Relaxed structures: TlGaSSe

In TlGaSSe, every Tl atom was replaced by K or Hg. Each began in the structure of TlGaSSe, and the atoms and the lattice relaxed within its symmetry.

TlGaSSe (R3m), relaxed in vdW-DF2 (SIESTA):
{"group": "R3m", "cell": {"a": 4.132, "c": 49.532}, "sites": [["Ga", "3a", 0, 0, 0.0584], ["Ga", "3a", 0, 0, 0.5584], ["S", "3a", 0, 0, 0.808], ["S", "3a", 0, 0, 0.9105], ["Se", "3a", 0, 0, 0.3047], ["Se", "3a", 0, 0, 0.4143], ["Tl", "3a", 0, 0, 0.0018], ["Tl", "3a", 0, 0, 0.5016]]}

KGaSSe (R3m), relaxed in rVV10 (our DFT code):
{"group": "R3m", "cell": {"a": 3.827, "c": 44.789}, "sites": [["Ga", "3a", 0, 0, 0.0936], ["Ga", "3a", 0, 0, 0.5878], ["K", "3a", 0, 0, 0.0073], ["K", "3a", 0, 0, 0.5069], ["S", "3a", 0, 0, 0.79], ["S", "3a", 0, 0, 0.8909], ["Se", "3a", 0, 0, 0.287], ["Se", "3a", 0, 0, 0.3941]]}

KGaSSe (R3m), relaxed in HSE06+D3(BJ) (our DFT code):
{"group": "R3m", "cell": {"a": 3.695, "c": 43.863}, "sites": [["Ga", "3a", 0, 0, 0.0934], ["Ga", "3a", 0, 0, 0.588], ["K", "3a", 0, 0, 0.0074], ["K", "3a", 0, 0, 0.507], ["S", "3a", 0, 0, 0.7895], ["S", "3a", 0, 0, 0.8914], ["Se", "3a", 0, 0, 0.2869], ["Se", "3a", 0, 0, 0.3942]]}

KGaSSe (R3m), relaxed in vdW-DF2 (SIESTA):
{"group": "R3m", "cell": {"a": 3.969, "c": 45.637}, "sites": [["Ga", "3a", 0, 0, 0.0935], ["Ga", "3a", 0, 0, 0.588], ["K", "3a", 0, 0, 0.0073], ["K", "3a", 0, 0, 0.5069], ["S", "3a", 0, 0, 0.7904], ["S", "3a", 0, 0, 0.8906], ["Se", "3a", 0, 0, 0.2876], ["Se", "3a", 0, 0, 0.3935]]}

HgGaSSe (R3m), relaxed in HSE06+D3(BJ) (our DFT code):
{"group": "R3m", "cell": {"a": 3.735, "c": 45.615}, "sites": [["Ga", "3a", 0, 0, 0.0585], ["Ga", "3a", 0, 0, 0.5564], ["Hg", "3a", 0, 0, 0.0036], ["Hg", "3a", 0, 0, 0.5013], ["S", "3a", 0, 0, 0.8067], ["S", "3a", 0, 0, 0.9114], ["Se", "3a", 0, 0, 0.3029], ["Se", "3a", 0, 0, 0.4168]]}

HgGaSSe (R3m), relaxed in vdW-DF2 (SIESTA):
{"group": "R3m", "cell": {"a": 4.06, "c": 47.947}, "sites": [["Ga", "3a", 0, 0, 0.4431], ["Ga", "3a", 0, 0, 0.9421], ["Hg", "3a", 0, 0, 0.4994], ["Hg", "3a", 0, 0, 0.9976], ["S", "3a", 0, 0, 0.0885], ["S", "3a", 0, 0, 0.1908], ["Se", "3a", 0, 0, 0.5846], ["Se", "3a", 0, 0, 0.6962]]}

KGaSSe (R3m), held on the lattice of TlGaSSe, relaxed in r2SCAN+D3(BJ) (our DFT code):
{"group": "R3m", "cell": {"a": 3.834, "c": 48.331}, "sites": [["Ga", "3a", 0, 0, 0.0672], ["Ga", "3a", 0, 0, 0.5862], ["K", "3a", 0, 0, 0.5085], ["K", "3a", 0, 0, 0.9967], ["S", "3a", 0, 0, 0.7981], ["S", "3a", 0, 0, 0.8939], ["Se", "3a", 0, 0, 0.2834], ["Se", "3a", 0, 0, 0.4237]]}

KGaSSe (R3m), held on the lattice of TlGaSSe, relaxed in rVV10 (our DFT code):
{"group": "R3m", "cell": {"a": 3.936, "c": 48.018}, "sites": [["Ga", "3a", 0, 0, 0.414], ["Ga", "3a", 0, 0, 0.9332], ["K", "3a", 0, 0, 0.0032], ["K", "3a", 0, 0, 0.4913], ["S", "3a", 0, 0, 0.107], ["S", "3a", 0, 0, 0.2014], ["Se", "3a", 0, 0, 0.5763], ["Se", "3a", 0, 0, 0.7159]]}

KGaSSe (R3m), held on the lattice of TlGaSSe, relaxed in HSE06+D3(BJ) (our DFT code):
{"group": "R3m", "cell": {"a": 3.798, "c": 47.067}, "sites": [["Ga", "3a", 0, 0, 0.4141], ["Ga", "3a", 0, 0, 0.932], ["K", "3a", 0, 0, 0.0025], ["K", "3a", 0, 0, 0.4924], ["S", "3a", 0, 0, 0.1067], ["S", "3a", 0, 0, 0.2028], ["Se", "3a", 0, 0, 0.5754], ["Se", "3a", 0, 0, 0.7164]]}

KGaSSe (R3m), held on the lattice of TlGaSSe, relaxed in vdW-DF2 (SIESTA):
{"group": "R3m", "cell": {"a": 4.131, "c": 49.561}, "sites": [["Ga", "3a", 0, 0, 0.4138], ["Ga", "3a", 0, 0, 0.9346], ["K", "3a", 0, 0, 0.0053], ["K", "3a", 0, 0, 0.4903], ["S", "3a", 0, 0, 0.1067], ["S", "3a", 0, 0, 0.1991], ["Se", "3a", 0, 0, 0.5775], ["Se", "3a", 0, 0, 0.7151]]}
